Relaxed structures: InGaAl2N4

In InGaAl2N4, one Ga atom in 4 was replaced by Ti, Zn or Pb. All runs used one cell of 32 atoms, in which the atoms and the lattice relaxed.

Ti substituting for Ga in InGaAl2N4 (P-42m), 1 in 4, spin-polarized, relaxed in r2SCAN (VASP):
{"group": "I-42m", "cell": {"a": 9.103, "c": 9.218}, "sites": [["Al", "16j", 0.0001, 0.2514, 0.7472], ["Ga", "2b", 0, 0, 0.5], ["Ga", "4c", 0, 0.5, 0], ["In", "8i", 0.2482, 0.2482, 0], ["N", "8i", 0.1191, 0.1191, 0.8553], ["N", "8i", 0.1192, 0.1192, 0.3638], ["N", "16j", 0.1166, 0.3812, 0.137], ["Ti", "2a", 0, 0, 0]]}

Ti substituting for Ga in InGaAl2N4 (P-42m), 1 in 4, spin-polarized, relaxed in PBEsol (VASP):
{"group": "I-42m", "cell": {"a": 9.114, "c": 9.184}, "sites": [["Al", "16j", 0.0006, 0.2513, 0.2523], ["Ga", "2b", 0, 0, 0.5], ["Ga", "4c", 0, 0.5, 0], ["In", "8i", 0.2486, 0.2486, 0.0005], ["N", "8i", 0.1173, 0.1173, 0.8587], ["N", "8i", 0.119, 0.119, 0.3641], ["N", "16j", 0.1169, 0.3817, 0.1368], ["Ti", "2a", 0, 0, 0]]}

Zn substituting for Ga in InGaAl2N4 (P-42m), 1 in 4, relaxed in r2SCAN (VASP):
{"group": "I-42m", "cell": {"a": 9.091, "c": 9.199}, "sites": [["Al", "16j", 0.0002, 0.2504, 0.7481], ["Ga", "2b", 0, 0, 0.5], ["Ga", "4c", 0, 0.5, 0], ["In", "8i", 0.2469, 0.2469, 0.0002], ["N", "8i", 0.1191, 0.1191, 0.3641], ["N", "8i", 0.1208, 0.1208, 0.8545], ["N", "16j", 0.1169, 0.3813, 0.1371], ["Zn", "2a", 0, 0, 0]]}

Zn substituting for Ga in InGaAl2N4 (P-42m), 1 in 4, relaxed in PBEsol (VASP):
{"group": "I-42m", "cell": {"a": 9.097, "c": 9.175}, "sites": [["Al", "16j", 0.0001, 0.2503, 0.7483], ["Ga", "2b", 0, 0, 0.5], ["Ga", "4c", 0, 0.5, 0], ["In", "8i", 0.247, 0.247, 0.0002], ["N", "8i", 0.1189, 0.1189, 0.3646], ["N", "8i", 0.1205, 0.1205, 0.8555], ["N", "16j", 0.1168, 0.3815, 0.1365], ["Zn", "2a", 0, 0, 0]]}

Pb substituting for Ga in InGaAl2N4 (P-42m), 1 in 4, spin-polarized, relaxed in r2SCAN (VASP):
{"group": "I-42m", "cell": {"a": 9.209, "c": 9.249}, "sites": [["Al", "16j", 0.001, 0.2547, 0.7447], ["Ga", "2b", 0, 0, 0.5], ["Ga", "4c", 0, 0.5, 0], ["In", "8i", 0.2473, 0.2473, 0.5015], ["N", "8i", 0.1173, 0.1173, 0.362], ["N", "8i", 0.1351, 0.1351, 0.8423], ["N", "16j", 0.1144, 0.3809, 0.1353], ["Pb", "2a", 0, 0, 0]]}

Pb substituting for Ga in InGaAl2N4 (P-42m), 1 in 4, spin-polarized, relaxed in PBEsol (VASP):
{"group": "I-42m", "cell": {"a": 9.216, "c": 9.221}, "sites": [["Al", "16j", 0.0006, 0.2547, 0.7447], ["Ga", "2b", 0, 0, 0.5], ["Ga", "4c", 0, 0.5, 0], ["In", "8i", 0.2472, 0.2472, 0.5017], ["N", "8i", 0.1171, 0.1171, 0.3625], ["N", "8i", 0.1347, 0.1347, 0.8433], ["N", "16j", 0.1144, 0.3812, 0.1349], ["Pb", "2a", 0, 0, 0]]}
